Relaxed structures: K2TaNbO6

In K2TaNbO6, every K atom was replaced by Li, Na or Rb. Each began in the structure of K2TaNbO6, and the atoms and the lattice relaxed within its symmetry.

Rb2TaNbO6 (Pm), held on the lattice of K2TaNbO6, relaxed in PBEsol (VASP):
{"group": "Pm", "cell": {"a": 4.005, "b": 3.98, "c": 7.996, "beta": 90.05}, "sites": [["Nb", "1a", 0.0018, 0, 0.4949], ["O", "1a", 0.0259, 0, 0.7364], ["O", "1a", 0.026, 0, 0.2369], ["O", "1a", 0.5248, 0, 0.9872], ["O", "1a", 0.5308, 0, 0.4875], ["O", "1b", 0.0238, 0.5, 0.9865], ["O", "1b", 0.0294, 0.5, 0.4871], ["Rb", "1b", 0.5182, 0.5, 0.7398], ["Rb", "1b", 0.5189, 0.5, 0.2412], ["Ta", "1a", 0.0164, 0, 0.9945]]}
